Relaxed structures: Ta2PtAl3

Films of Ta2PtAl3 with (10-10) faces were cut to different thicknesses. Each has the bulk's composition, and bare surfaces. Indices refer to the conventional cell of the ordered crystal (P63/mmc). The in-plane lattice was held at the bulk's, and all atoms relaxed.

The (10-10) surface of Ta2PtAl3 (P63/mmc), 4.5 Å film, relaxed in r2SCAN (VASP):
12
Lattice="5.163 0 0 0 8.0003 0 0 0 16.0553" pbc="T T F"
Al 2.581 2 6.42
Ta 0 0.589 6.838
Ta 0 3.411 6.838
Al 1.237 6 7.122
Al 3.926 6 7.122
Pt 2.581 0 8.028
Pt 2.581 4 8.028
Al 1.237 2 8.933
Al 3.926 2 8.933
Ta 0 4.59 9.218
Ta 0 7.411 9.218
Al 2.581 6 9.636

The (10-10) surface of Ta2PtAl3 (P63/mmc), 4.5 Å film, relaxed in PBEsol (VASP):
12
Lattice="5.1488 0 0 0 7.9741 0 0 0 16.0553" pbc="T T F"
Al 2.574 1.994 6.423
Ta 0 0.617 6.875
Ta 0 3.37 6.875
Al 1.242 5.981 7.061
Al 3.907 5.981 7.061
Pt 2.574 0 8.028
Pt 2.574 3.987 8.028
Al 1.242 1.994 8.995
Al 3.907 1.994 8.995
Ta 0 4.604 9.181
Ta 0 7.357 9.181
Al 2.574 5.981 9.633

The (10-10) surface of Ta2PtAl3 (P63/mmc), 8.9 Å film, relaxed in r2SCAN (VASP):
24
Lattice="5.163 0 0 0 8.0003 0 0 0 20.5147" pbc="T T F"
Al 2.581 2 6.373
Ta 0 0.611 6.876
Ta 0 3.39 6.876
Al 1.198 6 7.205
Al 3.965 6 7.205
Pt 2.581 4.025 7.869
Pt 2.581 7.975 7.869
Al 1.292 2 8.859
Al 3.871 2 8.859
Ta 0 4.541 9.534
Al 2.581 6 9.469
Ta 0 7.459 9.534
Ta 2.581 0.541 10.981
Al 0 2 11.045
Ta 2.581 3.459 10.981
Al 1.289 6 11.655
Al 3.874 6 11.655
Pt 0 0.025 12.645
Pt 0 3.975 12.645
Al 1.383 2 13.31
Al 3.78 2 13.31
Ta 2.581 4.611 13.639
Ta 2.581 7.39 13.639
Al 0 6 14.141

The (10-10) surface of Ta2PtAl3 (P63/mmc), 8.9 Å film, relaxed in PBEsol (VASP):
24
Lattice="5.1488 0 0 0 7.9741 0 0 0 20.5147" pbc="T T F"
Al 2.574 1.994 6.361
Ta 0 0.616 6.9
Ta 0 3.371 6.9
Al 1.2 5.981 7.181
Al 3.949 5.981 7.181
Pt 2.574 4.01 7.886
Pt 2.574 7.951 7.886
Al 1.29 1.994 8.869
Al 3.858 1.994 8.869
Ta 0 4.532 9.528
Al 2.574 5.981 9.464
Ta 0 7.429 9.528
Ta 2.574 0.545 10.987
Ta 2.574 3.442 10.987
Al 0 1.994 11.05
Al 1.284 5.981 11.646
Al 3.865 5.981 11.646
Pt 0 0.023 12.629
Pt 0 3.964 12.629
Al 1.375 1.994 13.334
Al 3.774 1.994 13.334
Ta 2.574 4.603 13.615
Ta 2.574 7.358 13.615
Al 0 5.981 14.154

The (10-10) surface of Ta2PtAl3 (P63/mmc), 13.4 Å film, relaxed in r2SCAN (VASP):
36
Lattice="5.163 0 0 0 8.0003 0 0 0 24.974" pbc="T T F"
Al 2.581 2 6.366
Ta 0 0.605 6.862
Ta 0 3.396 6.862
Al 1.2 6 7.199
Al 3.963 6 7.199
Pt 2.581 4.027 7.871
Pt 2.581 7.973 7.871
Al 1.292 2 8.838
Al 3.871 2 8.838
Ta 0 4.53 9.517
Al 2.581 6 9.489
Ta 0 7.471 9.517
Ta 2.581 0.58 10.99
Al 0 2 10.987
Ta 2.581 3.42 10.99
Al 1.328 6 11.701
Al 3.835 6 11.701
Pt 0 0 12.487
Pt 0 4 12.487
Al 1.328 2 13.273
Al 3.835 2 13.273
Ta 2.581 4.58 13.983
Al 0 6 13.987
Ta 2.581 7.42 13.983
Ta 0 0.53 15.457
Al 2.581 2 15.485
Ta 0 3.47 15.457
Al 1.292 6 16.136
Al 3.871 6 16.136
Pt 2.581 0.027 17.103
Pt 2.581 3.973 17.103
Al 1.2 2 17.775
Al 3.963 2 17.775
Ta 0 4.605 18.112
Ta 0 7.396 18.112
Al 2.581 6 18.608

The (10-10) surface of Ta2PtAl3 (P63/mmc), 13.4 Å film, relaxed in PBEsol (VASP):
36
Lattice="5.1488 0 0 0 7.9741 0 0 0 24.974" pbc="T T F"
Al 2.574 1.994 6.364
Ta 0 0.606 6.889
Ta 0 3.381 6.889
Al 1.201 5.981 7.188
Al 3.948 5.981 7.188
Pt 2.574 4.012 7.893
Pt 2.574 7.949 7.893
Al 1.29 1.994 8.85
Al 3.859 1.994 8.85
Ta 0 4.519 9.521
Al 2.574 5.981 9.493
Ta 0 7.442 9.521
Ta 2.574 0.579 10.999
Al 0 1.994 10.991
Ta 2.574 3.408 10.999
Al 1.326 5.981 11.699
Al 3.823 5.981 11.699
Pt 0 0 12.487
Pt 0 3.987 12.487
Al 1.326 1.994 13.275
Al 3.823 1.994 13.275
Ta 2.574 4.566 13.975
Al 0 5.981 13.983
Ta 2.574 7.395 13.975
Ta 0 0.532 15.453
Al 2.574 1.994 15.481
Ta 0 3.455 15.453
Al 1.29 5.981 16.124
Al 3.859 5.981 16.124
Pt 2.574 0.025 17.081
Pt 2.574 3.962 17.081
Al 1.201 1.994 17.786
Al 3.948 1.994 17.786
Ta 0 4.593 18.085
Ta 0 7.368 18.085
Al 2.574 5.981 18.61
